Rb2NiCl5 (I4mm)

This crystal was modelled from Cs2NiCl5 (I4mm) by replacing Cs by Rb.

r2SCAN: meta-GGA DFT (VASP), gave the structure
HSE06: hybrid DFT (Quantum ESPRESSO), at the r2SCAN geometry
PBEsol: plane-wave DFT (GPAW), relaxed for itself
PET-OMat-S: machine-learned potential, relaxed for itself

Computing times, on virtual CPUs of a shared Intel Xeon server
Method | k-points | One run
r2SCAN (VASP) | 5×5×5 | not given
PBEsol (GPAW) | 5×5×5 | 3.9 min on 4 CPUs
HSE06 (Quantum ESPRESSO) | 3×3×3 | not given
PET-OMat-S | n/a | under 1 s on 1 CPU
PBEsol+DMFT (w2dynamics) | 6×6×6 | not given
One run is the wall time to compute the 8-atom cell from scratch, at fixed geometry with those k-points, plus any analysis of its bands, orbitals and charges, which differs between methods. DMFT's k-points and times are for primitive cells, which can have fewer atoms, and one run covers its bands and all the iterations of its loop.

The HSE06 k-mesh misses a band edge, which was reached by a step of 0.08 eV along the r2SCAN bands. The spins were started parallel, and another order may lie lower.

Tetragonal, I4mm (No. 107), with a = 7.080 Å, c = 9.360 Å
Cl 2a (0, 0, 0.020), 8c (0.281, 0.281, 0.245)
Ni 2a (0, 0, 0.776)
Rb 4b (0, 1/2, 0.498)

Ni has 5 Cl at 2.22 to 2.29 Å.

Band gap (eV): r2SCAN gives 0.75, HSE06 gives 1.72, PBEsol gives 0.40
Formation energy (eV/atom): r2SCAN gives −1.533, PBEsol gives −1.331, PET-OMat-S gives −1.445
Spin moment per atom (μB): r2SCAN gives 0.12, HSE06 gives 0.12, PBEsol gives 0.12
Volume per atom (Å³): r2SCAN gives 29.32, PBEsol gives 28.23, PET-OMat-S gives 30.94
Bulk modulus (GPa): r2SCAN gives 15, PBEsol gives 14, PET-OMat-S gives 11
Shear modulus (GPa): r2SCAN gives 7, PBEsol gives 7, PET-OMat-S gives 6
Debye temperature from elasticity (K): r2SCAN gives 173, PBEsol gives 165, PET-OMat-S gives 154

In r2SCAN the valence edge is mainly Cl p and Ni d; the conduction edge is mainly Cl p and Ni d. Dynamical mean-field theory (PBEsol+DMFT in w2dynamics; U = 8.9 eV and J = 0.93 eV on Ni d; a static U of 4 eV on Cl p) describes the paramagnet at 600 K. Such results depend on U and J, and a gap is typically 0.6 eV off. The paramagnet is an insulator, whose states are 42% Ni d just below the gap and 32% just above. It has a gap of about 0.4 eV and unscreened d moments of up to 1.0 μB.

At 0 K, PBEsol finds no imaginary vibration at the zone centre.